Computed properties of Ag4AlSnSb2 (P-4m2)

Ag4AlSnSb2 was built from Ag4InSnSb2 (P-4m2; itself made from Ag3In by substitution) by replacing In by Al.

Structure relaxed by PBEsol in the program VASP. Also run on that structure: the hybrid HSE06 (VASP). Relaxed separately: the machine-learned potential PET-MAD-S 1.6.

Computing times, on virtual CPUs of a shared Intel Xeon server
Method | k-points | One run
PBEsol (VASP) | 9×9×4 | 1.9 min on 1 CPU
r2SCAN (VASP) | 9×9×4 | 2.7 min on 2 CPUs
rMS-RPBEl (VASP) | 9×9×4 | 4.1 min on 1 CPU
HSE06 (VASP) | 8×8×4 | 17 min on 16 CPUs
HSEsol (VASP) | 8×8×4 | 16 min on 16 CPUs
PET-MAD-S 1.6 | n/a | under 1 s on 1 CPU
One run is the wall time to compute the 8-atom cell from scratch, at fixed geometry with those k-points, plus any analysis of its bands, orbitals and charges, which differs between methods. HSE06 (VASP) takes its exact exchange from every second k-point along each axis. HSEsol (VASP) takes its exact exchange from every second k-point along each axis.

A machine-learned potential finds that this structure, once disturbed, distorts and gains at least 22 meV per atom. HSE06 tends to make a metal's bands too wide and its moments too large, so a GGA is often nearer to measurement. The density of states is a broadened average over interpolated bands, and can be 20% or more from the value at the Fermi level itself.

The crystal is tetragonal (P-4m2). Its primitive cell in JSON:
{"lattice_angstrom": [[4.2226, 0.0, 0.0], [0.0, 4.2226, 0.0], [0.0, 0.0, 9.1214]], "species": ["Ag", "Ag", "Ag", "Ag", "Al", "Sn", "Sb", "Sb"], "fractional": [[0.0, 0.5, 0.2637], [0.5, 0.5, 0.0], [0.5, 0.5, 0.5], [0.5, 0.0, 0.7363], [0.0, 0.0, 0.0], [0.0, 0.0, 0.5], [0.5, 0.0, 0.2178], [0.0, 0.5, 0.7822]]}

Property | Method and value
Formation energy (eV/atom) | PBEsol gives 0.090, PET-MAD-S 1.6 gives 0.153
Volume per atom (Å³) | PBEsol gives 20.33, PET-MAD-S 1.6 gives 21.40
Density of states at E_F (states/eV per atom) | PBEsol gives 0.33, HSE06 gives 0.24

It has no band gap in PBEsol. It has none in HSE06 or HSEsol either.

At 0 K, PET-MAD-S 1.6 finds it unstable against strain. In PBEsol it is unstable against its elements.